Relaxed structures: Cd3HgSe2Te2

One point defect at a time was put into Cd3HgSe2Te2: Se vacancy (next to 3 Cd and 1 Hg); Hg-on-Cd antisite (site 3 of 3); Te vacancy (next to 3 Cd and 1 Hg). The perfect cell has 32 atoms. Its lattice was held, and the atoms relaxed.

Cd3HgSe2Te2 (Pm), relaxed in r2SCAN:
{"group": "Pm", "cell": {"a": 7.78, "b": 4.502, "c": 7.788, "beta": 109.47}, "sites": [["Cd", "1a", 0.5189, 0, 0.006], ["Cd", "1a", 0.9854, 0, 0.4985], ["Cd", "1b", 0.9846, 0.5, 0.992], ["Hg", "1b", 0.508, 0.5, 0.5017], ["Se", "1a", 0.6244, 0, 0.3739], ["Se", "1b", 0.6236, 0.5, 0.8754], ["Te", "1a", 0.1315, 0, 0.8783], ["Te", "1b", 0.1236, 0.5, 0.3743]]}

Cd3HgSe2Te2 (Pm), relaxed in PBEsol:
{"group": "Pm", "cell": {"a": 7.708, "b": 4.458, "c": 7.713, "beta": 109.42}, "sites": [["Cd", "1a", 0.0075, 0, 0.0159], ["Cd", "1b", 0.5024, 0.5, 0.0151], ["Cd", "1b", 0.994, 0.5, 0.4815], ["Hg", "1a", 0.4978, 0, 0.4903], ["Se", "1a", 0.125, 0, 0.3768], ["Se", "1b", 0.626, 0.5, 0.376], ["Te", "1a", 0.6254, 0, 0.8756], ["Te", "1b", 0.1219, 0.5, 0.8688]]}

A neutral Se vacancy (next to 3 Cd and 1 Hg) in Cd3HgSe2Te2 (Pm), 32-atom cell, relaxed in r2SCAN:
31
Lattice="0 -9.0039 0 5.1932 -4.5019 7.3356 -10.3823 0 7.3327" pbc="T T T"
Se 0.04 -4.502 2.732
Hg 0.965 -9.004 2.895
Hg -5.212 -9.004 3.688
Cd -1.599 -6.273 3.705
Cd -1.599 -2.731 3.705
Te 2.589 -9.004 6.005
Te -1.197 -11.242 6.419
Te -1.197 -6.766 6.419
Te -5.082 -4.502 6.444
Te 2.746 -4.502 6.438
Te -5.188 -9.004 6.481
Te -8.986 -6.672 6.481
Te -8.986 -2.332 6.481
Cd 1.51 -11.158 7.352
Cd -10.215 -9.004 7.374
Cd -2.567 -9.004 7.432
Cd 4.99 -9.004 7.412
Cd 1.51 -6.849 7.352
Cd -2.475 -4.502 7.507
Cd -6.398 -6.698 7.601
Cd -6.398 -2.306 7.601
Se 1.237 -11.257 10.026
Se 1.237 -6.751 10.026
Se -2.59 -9.004 10.096
Se -2.591 -4.502 10.148
Se -6.435 -11.076 10.219
Se -6.435 -6.932 10.219
Hg -6.9 -4.502 10.812
Cd -3.868 -11.239 10.953
Hg -0.056 -9.004 10.957
Cd -3.868 -6.769 10.953

A neutral Se vacancy (next to 3 Cd and 1 Hg) in Cd3HgSe2Te2 (Pm), 32-atom cell, relaxed in PBEsol:
31
Lattice="0 -8.9156 0 5.1407 -4.4578 7.2758 -10.2749 0 7.2711" pbc="T T T"
Se 0.054 -4.458 2.681
Hg 1.419 -8.916 2.926
Cd -1.611 -6.186 3.649
Cd -1.611 -2.729 3.649
Hg -5.163 0 3.654
Te 2.565 -8.916 5.892
Te -1.2 -11.126 6.338
Te -1.2 -6.705 6.338
Te -5.179 -8.916 6.428
Te -8.921 -6.636 6.396
Te -5.027 -4.458 6.351
Te -8.921 -2.279 6.396
Te 2.833 -4.458 6.534
Cd 1.471 -11.048 7.25
Cd 1.471 -6.783 7.25
Cd 4.977 -8.916 7.307
Cd -2.578 -8.916 7.356
Cd -2.455 -4.458 7.424
Cd -6.366 -6.594 7.514
Cd -6.366 -2.322 7.514
Cd -9.973 -8.916 7.614
Se 1.198 -11.142 9.908
Se 1.198 -6.689 9.908
Se -2.602 -8.916 9.998
Se -2.568 -4.458 10.04
Se -6.406 -11.003 10.113
Se -6.406 -6.828 10.113
Cd -3.861 -11.148 10.84
Hg -0.083 -8.916 10.828
Cd -3.861 -6.683 10.84
Hg -6.968 -4.458 10.962

A neutral Hg-on-Cd antisite (site 3 of 3) in Cd3HgSe2Te2 (Pm), 32-atom cell, relaxed in r2SCAN:
32
Lattice="0 -9.0039 0 5.1932 -4.5019 7.3356 -10.3823 0 7.3327" pbc="T T T"
Cd 0.02 -9.011 0.123
Cd 0.02 -4.495 0.123
Se -0.004 -9.003 2.768
Se -3.888 -6.753 2.755
Se -0.004 -4.502 2.768
Se -3.882 -2.251 2.75
Cd -1.297 -6.753 3.526
Cd -1.293 -2.251 3.53
Te -5.18 -9.018 6.426
Te 2.599 -9.005 6.43
Te -1.307 -6.753 6.369
Te -5.18 -4.488 6.426
Te 2.599 -4.501 6.43
Te -1.307 -2.251 6.372
Cd 1.272 -11.255 7.443
Hg -6.522 -6.753 7.394
Cd 1.273 -6.753 7.438
Cd -6.526 -2.251 7.45
Cd -2.566 -9.002 7.455
Cd -2.566 -4.504 7.455
Se -6.486 -11.255 10.093
Se -2.599 -9.004 10.1
Se -6.481 -6.753 10.08
Se -2.599 -4.502 10.1
Cd -3.892 -11.255 10.857
Hg -7.77 -8.993 10.943
Hg 0.016 -9.001 10.945
Cd -3.893 -6.753 10.857
Hg -7.77 -4.513 10.943
Hg 0.016 -4.505 10.945
Te -3.924 -11.255 13.7
Te -3.904 -6.753 13.702

A neutral Hg-on-Cd antisite (site 3 of 3) in Cd3HgSe2Te2 (Pm), 32-atom cell, relaxed in PBEsol:
32
Lattice="0 -8.9156 0 5.1407 -4.4578 7.2758 -10.2749 0 7.2711" pbc="T T T"
Cd 0.013 -8.922 0.126
Cd 0.013 -4.451 0.126
Se 0 -8.915 2.748
Se -3.848 -6.687 2.734
Se 0 -4.458 2.748
Se -3.842 -2.229 2.728
Cd -1.283 -6.687 3.501
Cd -1.279 -2.229 3.504
Te -1.294 -6.687 6.319
Te -1.293 -2.229 6.321
Te -5.127 -8.93 6.365
Te 2.572 -8.916 6.373
Te 2.572 -4.457 6.373
Te -5.127 -4.443 6.365
Hg -6.448 -6.687 7.338
Cd 1.263 -11.144 7.385
Cd -2.545 -8.914 7.398
Cd 1.264 -6.687 7.379
Cd -2.545 -4.459 7.398
Cd -6.454 -2.229 7.389
Se -6.418 -11.144 10.011
Se -2.568 -8.915 10.02
Se -6.415 -6.687 9.996
Se -2.568 -4.458 10.02
Cd -3.851 -11.144 10.772
Hg -7.688 -8.907 10.841
Hg 0.018 -8.912 10.841
Cd -3.854 -6.687 10.772
Hg -7.688 -4.466 10.841
Hg 0.018 -4.461 10.841
Te -3.882 -11.144 13.59
Te -3.862 -6.687 13.591

A neutral Te vacancy (next to 3 Cd and 1 Hg) in Cd3HgSe2Te2 (Pm), 32-atom cell, relaxed in r2SCAN:
31
Lattice="0 -9.0039 0 5.1932 -4.5019 7.3356 -10.3823 0 7.3327" pbc="T T T"
Cd -0.099 -9.004 0.238
Se -0.052 -4.502 2.717
Se 0.064 -9.004 2.816
Cd -1.266 -6.795 3.328
Cd -1.266 -2.208 3.328
Hg 2.495 -9.004 6.141
Te -1.317 -6.777 6.246
Te 2.659 -4.502 6.152
Te -1.317 -2.227 6.246
Te -5.21 -9.004 6.336
Te -5.24 -4.502 6.387
Cd -2.584 -4.502 7.342
Cd 1.153 -11.578 7.443
Cd -2.587 -9.004 7.387
Cd -6.572 -6.787 7.415
Cd 1.153 -6.429 7.443
Cd -6.572 -2.217 7.415
Cd -10.119 -4.502 7.513
Se 1.276 -11.236 10.02
Se -2.62 -9.004 10.025
Se 1.276 -6.772 10.02
Se -2.63 -4.502 10.002
Se -6.525 -11.046 10.074
Se -6.525 -6.962 10.074
Hg -6.882 -4.502 10.337
Cd -3.94 -11.245 10.745
Cd -3.94 -6.763 10.745
Hg -0.055 -9.004 10.899
Hg -0.032 -4.502 10.857
Te -3.981 -11.304 13.625
Te -3.981 -6.704 13.625

A neutral Te vacancy (next to 3 Cd and 1 Hg) in Cd3HgSe2Te2 (Pm), 32-atom cell, relaxed in PBEsol:
31
Lattice="0 -8.9156 0 5.1407 -4.4578 7.2758 -10.2749 0 7.2711" pbc="T T T"
Cd -0.064 -8.916 0.209
Se 0.04 -4.458 2.711
Se 0.115 -8.916 2.768
Cd -1.219 -6.736 3.291
Cd -1.219 -2.18 3.291
Te 2.646 -4.458 6.093
Te -1.293 -6.719 6.176
Te -1.293 -2.196 6.176
Te -5.171 -8.916 6.278
Te -5.17 -4.458 6.305
Hg 2.535 -8.916 6.433
Cd -2.576 -8.916 7.317
Cd -2.543 -4.458 7.262
Cd 1.145 -11.464 7.388
Cd -6.499 -6.697 7.351
Cd 1.145 -6.367 7.388
Cd -9.982 -4.458 7.438
Cd -6.499 -2.218 7.351
Se 1.287 -11.123 9.947
Se -2.619 -8.916 9.933
Se 1.287 -6.708 9.947
Se -2.592 -4.458 9.899
Se -6.501 -10.936 9.972
Se -6.501 -6.895 9.972
Hg -7.046 -4.458 10.311
Cd -3.946 -11.158 10.614
Cd -3.946 -6.673 10.614
Hg -0.077 -8.916 10.776
Hg -0.024 -4.458 10.763
Te -3.929 -11.195 13.477
Te -3.929 -6.636 13.477
